Computed properties of Mg3Zn3SeO5 (R32)

Mg3Zn3SeO5 was built from MgZnO2 (P-6m2; itself made from MgO by substitution) by replacing 16.7% of the O by Se in an ordered pattern.

Method
We optimised the atoms and lattice with plane-wave r2SCAN in VASP, keeping the symmetry. We then ran the hybrid HSE06 (VASP) on the result. For comparison we relaxed it with PBEsol (VASP).

Computing times, on virtual CPUs of a shared Intel Xeon server
Method | k-points | One run
r2SCAN (VASP) | 5×5×5 | 5.5 min on 2 CPUs
PBEsol (VASP) | 5×5×5 | 2.1 min on 1 CPU
HSE06 (VASP) | 3×3×3 | 6 min on 4 CPUs
One run is the wall time to compute the 12-atom cell from scratch, at fixed geometry with those k-points, plus any analysis of its bands, orbitals and charges, which differs between methods.

A machine-learned potential finds that this structure, once disturbed, distorts and gains at least 37 meV per atom.

Properties
Property | Method and value
Band gap (eV) | r2SCAN gives 1.41, HSE06 gives 2.25, PBEsol gives 0.83
Formation energy (eV/atom) | r2SCAN gives −1.907, PBEsol gives −1.730
Volume per atom (Å³) | r2SCAN gives 13.04, PBEsol gives 13.05
Harmonic-mean electron mass (m_e) | r2SCAN gives 0.225, PBEsol gives 0.180
Harmonic-mean hole mass (m_e) | r2SCAN gives 1.26, PBEsol gives 0.75

In r2SCAN the gap is direct in this ordered cell; the valence edge is mainly O p and Se p; the conduction edge is mainly Zn s and O s.

Stability
At 0 K, PBEsol finds it unstable, with imaginary vibration at the zone centre (down to 96i cm⁻¹).

Structure
The crystal is trigonal, R32 (No. 155, hexagonal axes), with a = 6.319 Å, c = 13.569 Å. Its sites are Se 3b (0, 0, 1/2); O 6c (0, 0, 0.1779), 9d (0, 0.6892, 0); Mg 9e (0, 0.6112, 1/2); Zn 6c (0, 0, 0.3263), 3a (0, 0, 0). Mg has 4 O at 1.96 to 2.28 and 1 Se at 2.46 Å.